Relaxed structures: ZnRhF6

Biaxial strain was applied to ZnRhF6 in the (0001) plane. Positive strain is tensile. The atoms and the rest of the lattice relaxed, so that the only stress is the imposed one.

ZnRhF6 (R-3), +0.8% biaxial strain in the (0001) plane, spin-polarized, relaxed in r2SCAN:
{"group": "R-3", "cell": {"a": 5.018, "c": 13.582}, "sites": [["F", "18f", 0.012, 0.3663, 0.2488], ["Rh", "3b", 0, 0, 0.5], ["Zn", "3a", 0, 0, 0]]}

ZnRhF6 (R-3), +0.8% biaxial strain in the (0001) plane, spin-polarized, relaxed in PBEsol:
{"group": "R-3", "cell": {"a": 5.052, "c": 13.509}, "sites": [["F", "18f", 0.0116, 0.3693, 0.2485], ["Rh", "3b", 0, 0, 0.5], ["Zn", "3a", 0, 0, 0]]}

ZnRhF6 (R-3), +0.8% biaxial strain in the (0001) plane, spin-polarized, relaxed in HISS:
{"group": "R-3", "cell": {"a": 5.181, "c": 13.505}, "sites": [["F", "18f", 0.0142, 0.6185, 0.2479], ["Rh", "3b", 0, 0, 0.5], ["Zn", "3a", 0, 0, 0]]}

ZnRhF6 (R-3), +1.6% biaxial strain in the (0001) plane, spin-polarized, relaxed in r2SCAN:
{"group": "R-3", "cell": {"a": 5.058, "c": 13.504}, "sites": [["F", "18f", 0.0121, 0.3699, 0.2489], ["Rh", "3b", 0, 0, 0.5], ["Zn", "3a", 0, 0, 0]]}

ZnRhF6 (R-3), +1.6% biaxial strain in the (0001) plane, spin-polarized, relaxed in PBEsol:
{"group": "R-3", "cell": {"a": 5.092, "c": 13.433}, "sites": [["F", "18f", 0.0118, 0.6387, 0.2486], ["Rh", "3b", 0, 0, 0.5], ["Zn", "3a", 0, 0, 0]]}

ZnRhF6 (R-3), +1.6% biaxial strain in the (0001) plane, spin-polarized, relaxed in HISS:
{"group": "R-3", "cell": {"a": 5.222, "c": 13.439}, "sites": [["F", "18f", 0.0144, 0.614, 0.248], ["Rh", "3b", 0, 0, 0.5], ["Zn", "3a", 0, 0, 0]]}

ZnRhF6 (R-3), +2.4% biaxial strain in the (0001) plane, spin-polarized, relaxed in r2SCAN:
{"group": "R-3", "cell": {"a": 5.098, "c": 13.428}, "sites": [["F", "18f", 0.0123, 0.6387, 0.249], ["Rh", "3b", 0, 0, 0.5], ["Zn", "3a", 0, 0, 0]]}

ZnRhF6 (R-3), +2.4% biaxial strain in the (0001) plane, spin-polarized, relaxed in PBEsol:
{"group": "R-3", "cell": {"a": 5.132, "c": 13.359}, "sites": [["F", "18f", 0.012, 0.3769, 0.2487], ["Rh", "3b", 0, 0, 0.5], ["Zn", "3a", 0, 0, 0]]}

ZnRhF6 (R-3), +2.4% biaxial strain in the (0001) plane, spin-polarized, relaxed in HISS:
{"group": "R-3", "cell": {"a": 5.263, "c": 13.373}, "sites": [["F", "18f", 0.0146, 0.405, 0.2482], ["Rh", "3b", 0, 0, 0.5], ["Zn", "3a", 0, 0, 0]]}

ZnRhF6 (R-3), +2.4% biaxial strain in the (0001) plane, other dimensions held, spin-polarized, relaxed in r2SCAN:
{"group": "R-3", "cell": {"a": 5.098, "c": 13.663}, "sites": [["F", "18f", 0.0117, 0.6341, 0.2486], ["Rh", "3b", 0, 0, 0.5], ["Zn", "3a", 0, 0, 0]]}

ZnRhF6 (R-3), +2.4% biaxial strain in the (0001) plane, other dimensions held, spin-polarized, relaxed in PBEsol:
{"group": "R-3", "cell": {"a": 5.132, "c": 13.586}, "sites": [["F", "18f", 0.0114, 0.3808, 0.2483], ["Rh", "3b", 0, 0, 0.5], ["Zn", "3a", 0, 0, 0]]}

ZnRhF6 (R-3), +2.4% biaxial strain in the (0001) plane, other dimensions held, spin-polarized, relaxed in HISS:
{"group": "R-3", "cell": {"a": 5.263, "c": 13.577}, "sites": [["F", "18f", 0.0139, 0.4094, 0.2477], ["Rh", "3b", 0, 0, 0.5], ["Zn", "3a", 0, 0, 0]]}
